Relaxed structures: PbSi3CGe3

Biaxial strain was applied to PbSi3CGe3 in the (010) plane. Positive strain is tensile. Indices refer to the conventional cell of the ordered crystal (Amm2). The atoms and the rest of the lattice relaxed, so that the only stress is the imposed one.

PbSi3CGe3 (Amm2), relaxed in r2SCAN (our DFT code):
{"group": "Amm2", "cell": {"a": 3.679, "b": 8.295, "c": 10.094}, "sites": [["C", "2b", 0.5, 0, 0.1051], ["Ge", "2b", 0.5, 0, 0.7242], ["Ge", "4d", 0, 0.2478, 0.8591], ["Pb", "2a", 0, 0, 0.5233], ["Si", "2a", 0, 0, 0.9982], ["Si", "4e", 0.5, 0.1926, 0.2155]]}

PbSi3CGe3 (Amm2), relaxed in LDA (VASP):
{"group": "Amm2", "cell": {"a": 3.614, "b": 8.366, "c": 9.849}, "sites": [["C", "2b", 0.5, 0, 0.1012], ["Ge", "2b", 0.5, 0, 0.7419], ["Ge", "4d", 0, 0.2486, 0.8589], ["Pb", "2a", 0, 0, 0.5296], ["Si", "2a", 0, 0, 0.9967], ["Si", "4e", 0.5, 0.1935, 0.2064]]}

PbSi3CGe3 (Amm2), relaxed in HSE12s (our DFT code):
{"group": "Amm2", "cell": {"a": 3.653, "b": 8.283, "c": 10.039}, "sites": [["C", "2b", 0.5, 0, 0.1043], ["Ge", "2b", 0.5, 0, 0.7282], ["Ge", "4d", 0, 0.2481, 0.8595], ["Pb", "2a", 0, 0, 0.5237], ["Si", "2a", 0, 0, 0.9978], ["Si", "4e", 0.5, 0.1928, 0.2135]]}

PbSi3CGe3 (Amm2), +0.75% biaxial strain in the (010) plane, relaxed in r2SCAN (our DFT code):
{"group": "Amm2", "cell": {"a": 3.706, "b": 8.243, "c": 10.169}, "sites": [["C", "2b", 0.5, 0, 0.1048], ["Ge", "2b", 0.5, 0, 0.7227], ["Ge", "4d", 0, 0.249, 0.8586], ["Pb", "2a", 0, 0, 0.5242], ["Si", "2a", 0, 0, 0.998], ["Si", "4e", 0.5, 0.1917, 0.2166]]}

PbSi3CGe3 (Amm2), +0.75% biaxial strain in the (010) plane, relaxed in PBEsol (our DFT code):
{"group": "Amm2", "cell": {"a": 3.653, "b": 8.298, "c": 9.965}, "sites": [["C", "2b", 0.5, 0, 0.0979], ["Ge", "2b", 0.5, 0, 0.7443], ["Ge", "4d", 0, 0.2474, 0.3578], ["Pb", "2a", 0, 0, 0.5345], ["Si", "2a", 0, 0, 0.9938], ["Si", "4e", 0.5, 0.1919, 0.207]]}

PbSi3CGe3 (Amm2), +0.75% biaxial strain in the (010) plane, relaxed in LDA (VASP):
{"group": "Amm2", "cell": {"a": 3.641, "b": 8.296, "c": 9.925}, "sites": [["C", "2b", 0.5, 0, 0.099], ["Ge", "2b", 0.5, 0, 0.7426], ["Ge", "4d", 0, 0.2484, 0.3581], ["Pb", "2a", 0, 0, 0.5329], ["Si", "2a", 0, 0, 0.9949], ["Si", "4e", 0.5, 0.1919, 0.2072]]}

PbSi3CGe3 (Amm2), +0.75% biaxial strain in the (010) plane, relaxed in HSE12s (our DFT code):
{"group": "Amm2", "cell": {"a": 3.679, "b": 8.234, "c": 10.117}, "sites": [["C", "2b", 0.5, 0, 0.1035], ["Ge", "2b", 0.5, 0, 0.7277], ["Ge", "4d", 0, 0.2496, 0.8589], ["Pb", "2a", 0, 0, 0.5252], ["Si", "2a", 0, 0, 0.9971], ["Si", "4e", 0.5, 0.1916, 0.2143]]}

PbSi3CGe3 (Amm2), +0.75% biaxial strain in the (010) plane, relaxed in HSE06 (our DFT code):
{"group": "Amm2", "cell": {"a": 3.685, "b": 8.254, "c": 10.106}, "sites": [["C", "2b", 0.5, 0, 0.1024], ["Ge", "2b", 0.5, 0, 0.7304], ["Ge", "4d", 0, 0.2492, 0.3588], ["Pb", "2a", 0, 0, 0.5271], ["Si", "2a", 0, 0, 0.9959], ["Si", "4e", 0.5, 0.1916, 0.2133]]}

PbSi3CGe3 (Amm2), +1.5% biaxial strain in the (010) plane, relaxed in r2SCAN (our DFT code):
{"group": "Amm2", "cell": {"a": 3.734, "b": 8.197, "c": 10.244}, "sites": [["C", "2b", 0.5, 0, 0.1046], ["Ge", "2b", 0.5, 0, 0.721], ["Ge", "4d", 0, 0.25, 0.8582], ["Pb", "2a", 0, 0, 0.5248], ["Si", "2a", 0, 0, 0.9979], ["Si", "4e", 0.5, 0.191, 0.2176]]}

PbSi3CGe3 (Amm2), +1.5% biaxial strain in the (010) plane, relaxed in PBEsol (our DFT code):
{"group": "Amm2", "cell": {"a": 3.68, "b": 8.227, "c": 10.039}, "sites": [["C", "2b", 0.5, 0, 0.0959], ["Ge", "2b", 0.5, 0, 0.7448], ["Ge", "4d", 0, 0.2445, 0.357], ["Pb", "2a", 0, 0, 0.5374], ["Si", "2a", 0, 0, 0.9923], ["Si", "4e", 0.5, 0.1901, 0.2078]]}

PbSi3CGe3 (Amm2), +1.5% biaxial strain in the (010) plane, relaxed in LDA (VASP):
{"group": "Amm2", "cell": {"a": 3.668, "b": 8.225, "c": 9.999}, "sites": [["C", "2b", 0.5, 0, 0.0969], ["Ge", "2b", 0.5, 0, 0.7433], ["Ge", "4d", 0, 0.2455, 0.3573], ["Pb", "2a", 0, 0, 0.536], ["Si", "2a", 0, 0, 0.9933], ["Si", "4e", 0.5, 0.1902, 0.2079]]}

PbSi3CGe3 (Amm2), +1.5% biaxial strain in the (010) plane, relaxed in HSE12s (our DFT code):
{"group": "Amm2", "cell": {"a": 3.707, "b": 8.186, "c": 10.192}, "sites": [["C", "2b", 0.5, 0, 0.1028], ["Ge", "2b", 0.5, 0, 0.7271], ["Ge", "4d", 0, 0.2488, 0.3583], ["Pb", "2a", 0, 0, 0.5268], ["Si", "2a", 0, 0, 0.9963], ["Si", "4e", 0.5, 0.1904, 0.2152]]}

PbSi3CGe3 (Amm2), +1.5% biaxial strain in the (010) plane, relaxed in HSE06 (our DFT code):
{"group": "Amm2", "cell": {"a": 3.713, "b": 8.204, "c": 10.181}, "sites": [["C", "2b", 0.5, 0, 0.1017], ["Ge", "2b", 0.5, 0, 0.7296], ["Ge", "4d", 0, 0.2477, 0.3582], ["Pb", "2a", 0, 0, 0.5285], ["Si", "2a", 0, 0, 0.9952], ["Si", "4e", 0.5, 0.1904, 0.2142]]}

PbSi3CGe3 (Amm2), +2.25% biaxial strain in the (010) plane, relaxed in r2SCAN (our DFT code):
{"group": "Amm2", "cell": {"a": 3.762, "b": 8.157, "c": 10.32}, "sites": [["C", "2b", 0.5, 0, 0.1048], ["Ge", "2b", 0.5, 0, 0.7193], ["Ge", "4d", 0, 0.2494, 0.3578], ["Pb", "2a", 0, 0, 0.5252], ["Si", "2a", 0, 0, 0.998], ["Si", "4e", 0.5, 0.1904, 0.2186]]}

PbSi3CGe3 (Amm2), +2.25% biaxial strain in the (010) plane, relaxed in PBEsol (our DFT code):
{"group": "Amm2", "cell": {"a": 3.707, "b": 8.157, "c": 10.113}, "sites": [["C", "2b", 0.5, 0, 0.0939], ["Ge", "2b", 0.5, 0, 0.7455], ["Ge", "4d", 0, 0.2416, 0.3562], ["Pb", "2a", 0, 0, 0.5402], ["Si", "2a", 0, 0, 0.9907], ["Si", "4e", 0.5, 0.1881, 0.2086]]}

PbSi3CGe3 (Amm2), +2.25% biaxial strain in the (010) plane, relaxed in LDA (VASP):
{"group": "Amm2", "cell": {"a": 3.695, "b": 8.159, "c": 10.073}, "sites": [["C", "2b", 0.5, 0, 0.0952], ["Ge", "2b", 0.5, 0, 0.7435], ["Ge", "4d", 0, 0.243, 0.3566], ["Pb", "2a", 0, 0, 0.5384], ["Si", "2a", 0, 0, 0.992], ["Si", "4e", 0.5, 0.1884, 0.2088]]}

PbSi3CGe3 (Amm2), +2.25% biaxial strain in the (010) plane, relaxed in HSE12s (our DFT code):
{"group": "Amm2", "cell": {"a": 3.734, "b": 8.141, "c": 10.268}, "sites": [["C", "2b", 0.5, 0, 0.1023], ["Ge", "2b", 0.5, 0, 0.7262], ["Ge", "4d", 0, 0.2473, 0.3577], ["Pb", "2a", 0, 0, 0.5282], ["Si", "2a", 0, 0, 0.9957], ["Si", "4e", 0.5, 0.1891, 0.2161]]}

PbSi3CGe3 (Amm2), +2.25% biaxial strain in the (010) plane, relaxed in HSE06 (our DFT code):
{"group": "Amm2", "cell": {"a": 3.74, "b": 8.157, "c": 10.257}, "sites": [["C", "2b", 0.5, 0, 0.1011], ["Ge", "2b", 0.5, 0, 0.7288], ["Ge", "4d", 0, 0.246, 0.3577], ["Pb", "2a", 0, 0, 0.53], ["Si", "2a", 0, 0, 0.9945], ["Si", "4e", 0.5, 0.1891, 0.2152]]}

PbSi3CGe3 (Amm2), +2.25% biaxial strain in the (010) plane, other dimensions held, relaxed in r2SCAN (our DFT code):
{"group": "Amm2", "cell": {"a": 3.762, "b": 8.296, "c": 10.32}, "sites": [["C", "2b", 0.5, 0, 0.108], ["Ge", "2b", 0.5, 0, 0.7167], ["Ge", "4d", 0, 0.2478, 0.8582], ["Pb", "2a", 0, 0, 0.5213], ["Si", "2a", 0, 0, 0.0004], ["Si", "4e", 0.5, 0.1922, 0.2186]]}

PbSi3CGe3 (Amm2), +2.25% biaxial strain in the (010) plane, other dimensions held, relaxed in PBEsol (our DFT code):
{"group": "Amm2", "cell": {"a": 3.707, "b": 8.369, "c": 10.113}, "sites": [["C", "2b", 0.5, 0, 0.1009], ["Ge", "2b", 0.5, 0, 0.7385], ["Ge", "4d", 0, 0.2497, 0.3571], ["Pb", "2a", 0, 0, 0.5309], ["Si", "2a", 0, 0, 0.9963], ["Si", "4e", 0.5, 0.1913, 0.2096]]}

PbSi3CGe3 (Amm2), +2.25% biaxial strain in the (010) plane, other dimensions held, relaxed in LDA (VASP):
{"group": "Amm2", "cell": {"a": 3.695, "b": 8.366, "c": 10.073}, "sites": [["C", "2b", 0.5, 0, 0.1021], ["Ge", "2b", 0.5, 0, 0.7366], ["Ge", "4d", 0, 0.2494, 0.8574], ["Pb", "2a", 0, 0, 0.5293], ["Si", "2a", 0, 0, 0.9974], ["Si", "4e", 0.5, 0.1913, 0.2099]]}

PbSi3CGe3 (Amm2), +2.25% biaxial strain in the (010) plane, other dimensions held, relaxed in HSE12s (our DFT code):
{"group": "Amm2", "cell": {"a": 3.734, "b": 8.283, "c": 10.268}, "sites": [["C", "2b", 0.5, 0, 0.1063], ["Ge", "2b", 0.5, 0, 0.7228], ["Ge", "4d", 0, 0.2485, 0.8583], ["Pb", "2a", 0, 0, 0.5227], ["Si", "2a", 0, 0, 0.999], ["Si", "4e", 0.5, 0.1916, 0.2163]]}

PbSi3CGe3 (Amm2), +2.25% biaxial strain in the (010) plane, other dimensions held, relaxed in HSE06 (our DFT code):
{"group": "Amm2", "cell": {"a": 3.74, "b": 8.305, "c": 10.257}, "sites": [["C", "2b", 0.5, 0, 0.1053], ["Ge", "2b", 0.5, 0, 0.7254], ["Ge", "4d", 0, 0.2495, 0.8582], ["Pb", "2a", 0, 0, 0.5244], ["Si", "2a", 0, 0, 0.998], ["Si", "4e", 0.5, 0.1916, 0.2153]]}
